Relaxed structures: PbWS3Se

In PbWS3Se at 3 GPa, every Pb atom was replaced by Cu or Pd. Each began in the structure of PbWS3Se, and the atoms and the lattice relaxed at 3 GPa within its symmetry.

PbWS3Se (P3m1), at 3 GPa, relaxed in rev-vdW-DF2 (Quantum ESPRESSO):
{"group": "P3m1", "cell": {"a": 3.445, "c": 11.888}, "sites": [["Pb", "1b", "1/3", "2/3", 0.6392], ["S", "1a", 0, 0, 0.9997], ["S", "1b", "1/3", "2/3", 0.2426], ["S", "1c", "2/3", "1/3", 0.783], ["Se", "1a", 0, 0, 0.4641], ["W", "1c", "2/3", "1/3", 0.1213]]}

CuWS3Se (P3m1), at 3 GPa, relaxed in rev-vdW-DF2 (Quantum ESPRESSO):
{"group": "P3m1", "cell": {"a": 3.229, "c": 11.28}, "sites": [["Cu", "1b", "1/3", "2/3", 0.6343], ["S", "1a", 0, 0, 0.987], ["S", "1b", "1/3", "2/3", 0.2628], ["S", "1c", "2/3", "1/3", 0.7504], ["Se", "1a", 0, 0, 0.4911], ["W", "1c", "2/3", "1/3", 0.1244]]}
